Relaxed structures: TiS2

Superlattices of TiS2 and TiSe2 were built with (001) interfaces. Each has n planes of S and then n of Se, and n was varied. Each stands free: its atoms and lattice relaxed, so the two kinds of layer share one in-plane lattice. The two pure crystals are given unstrained, in the same structure.

TiS2 (Fd-3m), relaxed in BLYP (Quantum ESPRESSO):
{"group": "Fd-3m", "origin": 2, "cell": {"a": 10.077}, "sites": [["S", "32e", 0.005, 0.005, 0.245], ["Ti", "16c", 0, 0, 0]]}

TiSeS (Imma), 1 + 1 superlattice, relaxed in r2SCAN (VASP):
{"group": "Imma", "cell": {"a": 7.029, "b": 7.234, "c": 9.959}, "sites": [["S", "8h", 0, 0.017, 0.7566], ["Se", "8i", 0.2435, 0.25, 0.4933], ["Ti", "4a", 0, 0, 0], ["Ti", "4d", 0.25, 0.25, 0.75]]}

TiSeS (Imma), 1 + 1 superlattice, relaxed in PBEsol (VASP):
{"group": "Imma", "cell": {"a": 6.887, "b": 7.088, "c": 9.73}, "sites": [["S", "8h", 0, 0.012, 0.2532], ["Se", "8i", 0.2374, 0.25, 0.9895], ["Ti", "4b", 0, 0, 0.5], ["Ti", "4c", 0.25, 0.25, 0.25]]}

TiSeS (Imma), 1 + 1 superlattice, relaxed in BLYP (Quantum ESPRESSO):
{"group": "Imma", "cell": {"a": 7.187, "b": 7.453, "c": 10.251}, "sites": [["S", "8h", 0, 0.0218, 0.2403], ["Se", "8i", 0.2478, 0.25, 0.5038], ["Ti", "4a", 0, 0, 0], ["Ti", "4c", 0.25, 0.25, 0.25]]}

TiSeS (P-4m2), 2 + 2 superlattice, relaxed in r2SCAN (VASP):
{"group": "P-4m2", "cell": {"a": 7.105, "c": 10.038}, "sites": [["S", "4j", 0, 0.263, 0.1255], ["S", "4k", 0.2625, 0.5, 0.8793], ["Se", "4j", 0, 0.2553, 0.626], ["Se", "4k", 0.2552, 0.5, 0.3728], ["Ti", "4j", 0, 0.2484, 0.3658], ["Ti", "4k", 0.249, 0.5, 0.1173]]}

TiSeS (P-4m2), 2 + 2 superlattice, relaxed in PBEsol (VASP):
{"group": "P-4m2", "cell": {"a": 6.933, "c": 9.893}, "sites": [["S", "4j", 0, 0.2558, 0.123], ["S", "4k", 0.2568, 0.5, 0.8764], ["Se", "4j", 0, 0.2636, 0.6257], ["Se", "4k", 0.2623, 0.5, 0.3747], ["Ti", "4j", 0, 0.2484, 0.3631], ["Ti", "4k", 0.2488, 0.5, 0.1155]]}

TiSe2 (Fd-3m), relaxed in r2SCAN (VASP):
{"group": "Fd-3m", "origin": 2, "cell": {"a": 10.271}, "sites": [["Se", "32e", 0.0007, 0.0007, 0.2493], ["Ti", "16c", 0, 0, 0]]}

TiSe2 (Fd-3m), relaxed in PBEsol (VASP):
{"group": "Fd-3m", "origin": 2, "cell": {"a": 10.046}, "sites": [["Se", "32e", 0.0026, 0.0026, 0.7474], ["Ti", "16c", 0, 0, 0]]}
